Relaxed structures: GeO2

The amount of F in strained GeO2 was varied, by putting it in place of one O atom in cells of 24, 12 and 6 atoms. In each cell the atoms and the lattice normal to the strained plane relaxed.

GeO2 (P42/mnm), under -1.6% of biaxial strain in the (001) plane, relaxed in PBEsol (Quantum ESPRESSO):
{"group": "P4_2/mnm", "cell": {"a": 4.359, "c": 2.915}, "sites": [["Ge", "2b", 0, 0, 0.5], ["O", "4g", 0.1946, 0.8054, 0]]}

F substituting for O in GeO2 (P42/mnm), under -1.6% of biaxial strain in the (001) plane, 6.25% F, relaxed in PBEsol (Quantum ESPRESSO):
{"group": "Imm2", "cell": {"a": 6.165, "b": 11.953, "c": 6.165}, "sites": [["F", "2a", 0, 0, 0.7051], ["Ge", "2a", 0, 0, 0.0233], ["Ge", "2b", 0, 0.5, 0.9996], ["Ge", "4d", 0, 0.1341, 0.4868], ["Ge", "4d", 0, 0.2501, 0.9954], ["Ge", "4d", 0, 0.3777, 0.4995], ["O", "2a", 0, 0, 0.3198], ["O", "2b", 0, 0.5, 0.3039], ["O", "2b", 0, 0.5, 0.6955], ["O", "4d", 0, 0.252, 0.6924], ["O", "4d", 0, 0.2543, 0.2999], ["O", "8e", 0.1936, 0.1236, 0.0006], ["O", "8e", 0.1973, 0.3754, 0.0006]]}

F substituting for O in GeO2 (P42/mnm), under -1.6% of biaxial strain in the (001) plane, 12.5% F, relaxed in PBEsol (Quantum ESPRESSO):
12
Lattice="-4.3595 0 3.0576 0 -4.3595 3.0576 4.3595 0 3.0576" pbc="T T T"
Ge -0.101 -0.101 1.529
Ge -2.121 -2.121 3.136
O 0.848 -0.86 3.058
F 1.287 -3.073 4.586
O -3.002 -3.002 4.586
O 2.966 -1.393 4.586
O -1.288 -1.288 4.586
Ge -2.121 -2.121 6.037
O -0.86 -3.511 6.115
O 3.5 -3.511 6.115
O 0.848 -0.86 6.115
Ge 0.044 -4.316 7.644

F substituting for O in GeO2 (P42/mnm), under -1.6% of biaxial strain in the (001) plane, 25% F, relaxed in PBEsol (Quantum ESPRESSO):
6
Lattice="0 0 3.2226 -4.3595 0 0 0 -4.3595 0" pbc="T T T"
O -0.896 -3.505 0
Ge -2.064 -2.064 0
O -3.505 -0.896 0
F -3.005 -3.005 1.611
O -1.368 -1.368 1.611
Ge -0.06 -0.06 1.611
